Relaxed structures: Ni3HgAlGa

Biaxial strain was applied to Ni3HgAlGa in the (001) plane. Positive strain is tensile. Indices refer to the conventional cell of the ordered crystal (Pmmm). On the tetragonal axes of the simpler crystal in which Ga and Al aren't told apart, (001) is of the type {001}. The atoms and the rest of the lattice relaxed, so that the only stress is the imposed one.

Ni3HgAlGa (Pmmm), relaxed in r2SCAN (VASP):
{"group": "Pmmm", "cell": {"a": 2.935, "b": 5.752, "c": 9.226}, "sites": [["Al", "2s", 0.5, 0, 0.153], ["Ga", "2t", 0.5, 0.5, 0.1556], ["Hg", "1d", 0.5, 0, 0.5], ["Hg", "1h", 0.5, 0.5, 0.5], ["Ni", "2m", 0, 0.2496, 0], ["Ni", "4u", 0, 0.2486, 0.2955]]}

Ni3HgAlGa (Pmmm), relaxed in PBEsol (VASP):
{"group": "Pmmm", "cell": {"a": 2.931, "b": 5.755, "c": 9.142}, "sites": [["Al", "2s", 0.5, 0, 0.1545], ["Ga", "2t", 0.5, 0.5, 0.1564], ["Hg", "1d", 0.5, 0, 0.5], ["Hg", "1h", 0.5, 0.5, 0.5], ["Ni", "2m", 0, 0.25, 0], ["Ni", "4u", 0, 0.2493, 0.2975]]}

Ni3HgAlGa (Pmmm), -1% biaxial strain in the (001) plane, relaxed in r2SCAN (VASP):
{"group": "Pmmm", "cell": {"a": 2.906, "b": 5.695, "c": 9.341}, "sites": [["Al", "2s", 0.5, 0, 0.1521], ["Ga", "2t", 0.5, 0.5, 0.1554], ["Hg", "1d", 0.5, 0, 0.5], ["Hg", "1h", 0.5, 0.5, 0.5], ["Ni", "2m", 0, 0.2502, 0], ["Ni", "4u", 0, 0.2481, 0.2956]]}

Ni3HgAlGa (Pmmm), -1% biaxial strain in the (001) plane, relaxed in PBEsol (VASP):
{"group": "Pmmm", "cell": {"a": 2.901, "b": 5.697, "c": 9.259}, "sites": [["Al", "2s", 0.5, 0, 0.1535], ["Ga", "2t", 0.5, 0.5, 0.1563], ["Hg", "1d", 0.5, 0, 0.5], ["Hg", "1h", 0.5, 0.5, 0.5], ["Ni", "2m", 0, 0.2507, 0], ["Ni", "4u", 0, 0.2487, 0.2977]]}

Ni3HgAlGa (Pmmm), -0.5% biaxial strain in the (001) plane, relaxed in r2SCAN (VASP):
{"group": "Pmmm", "cell": {"a": 2.921, "b": 5.724, "c": 9.282}, "sites": [["Al", "2s", 0.5, 0, 0.1525], ["Ga", "2t", 0.5, 0.5, 0.1555], ["Hg", "1d", 0.5, 0, 0.5], ["Hg", "1h", 0.5, 0.5, 0.5], ["Ni", "2m", 0, 0.2499, 0], ["Ni", "4u", 0, 0.2484, 0.2955]]}

Ni3HgAlGa (Pmmm), -0.5% biaxial strain in the (001) plane, relaxed in PBEsol (VASP):
{"group": "Pmmm", "cell": {"a": 2.916, "b": 5.726, "c": 9.201}, "sites": [["Al", "2s", 0.5, 0, 0.154], ["Ga", "2t", 0.5, 0.5, 0.1564], ["Hg", "1d", 0.5, 0, 0.5], ["Hg", "1h", 0.5, 0.5, 0.5], ["Ni", "2m", 0, 0.2504, 0], ["Ni", "4u", 0, 0.249, 0.2976]]}

Ni3HgAlGa (Pmmm), +0.5% biaxial strain in the (001) plane, relaxed in r2SCAN (VASP):
{"group": "Pmmm", "cell": {"a": 2.95, "b": 5.781, "c": 9.169}, "sites": [["Al", "2s", 0.5, 0, 0.1535], ["Ga", "2t", 0.5, 0.5, 0.1558], ["Hg", "1d", 0.5, 0, 0.5], ["Hg", "1h", 0.5, 0.5, 0.5], ["Ni", "2m", 0, 0.2493, 0], ["Ni", "4u", 0, 0.2488, 0.2955]]}

Ni3HgAlGa (Pmmm), +0.5% biaxial strain in the (001) plane, relaxed in PBEsol (VASP):
{"group": "Pmmm", "cell": {"a": 2.945, "b": 5.784, "c": 9.084}, "sites": [["Al", "2s", 0.5, 0, 0.155], ["Ga", "2t", 0.5, 0.5, 0.1565], ["Hg", "1d", 0.5, 0, 0.5], ["Hg", "1h", 0.5, 0.5, 0.5], ["Ni", "2m", 0, 0.2496, 0], ["Ni", "4u", 0, 0.2496, 0.2975]]}

Ni3HgAlGa (Pmmm), +1% biaxial strain in the (001) plane, relaxed in r2SCAN (VASP):
{"group": "Pmmm", "cell": {"a": 2.965, "b": 5.81, "c": 9.114}, "sites": [["Al", "2s", 0.5, 0, 0.1541], ["Ga", "2t", 0.5, 0.5, 0.1559], ["Hg", "1d", 0.5, 0, 0.5], ["Hg", "1h", 0.5, 0.5, 0.5], ["Ni", "2m", 0, 0.2488, 0], ["Ni", "4u", 0, 0.2491, 0.2955]]}

Ni3HgAlGa (Pmmm), +1% biaxial strain in the (001) plane, relaxed in PBEsol (VASP):
{"group": "Pmmm", "cell": {"a": 2.96, "b": 5.812, "c": 9.027}, "sites": [["Al", "2s", 0.5, 0, 0.1556], ["Ga", "2t", 0.5, 0.5, 0.1567], ["Hg", "1d", 0.5, 0, 0.5], ["Hg", "1h", 0.5, 0.5, 0.5], ["Ni", "2m", 0, 0.2492, 0], ["Ni", "4u", 0, 0.2499, 0.2976]]}

Ni3HgAlGa (Pmmm), +1% biaxial strain in the (001) plane, other dimensions held, relaxed in r2SCAN (VASP):
{"group": "Pmmm", "cell": {"a": 2.965, "b": 5.81, "c": 9.225}, "sites": [["Al", "2s", 0.5, 0, 0.1532], ["Ga", "2t", 0.5, 0.5, 0.1556], ["Hg", "1d", 0.5, 0, 0.5], ["Hg", "1h", 0.5, 0.5, 0.5], ["Ni", "2m", 0, 0.2494, 0], ["Ni", "4u", 0, 0.2488, 0.2946]]}

Ni3HgAlGa (Pmmm), +1% biaxial strain in the (001) plane, other dimensions held, relaxed in PBEsol (VASP):
{"group": "Pmmm", "cell": {"a": 2.96, "b": 5.812, "c": 9.142}, "sites": [["Al", "2s", 0.5, 0, 0.1548], ["Ga", "2t", 0.5, 0.5, 0.1564], ["Hg", "1d", 0.5, 0, 0.5], ["Hg", "1h", 0.5, 0.5, 0.5], ["Ni", "2m", 0, 0.2497, 0], ["Ni", "4u", 0, 0.2497, 0.2968]]}
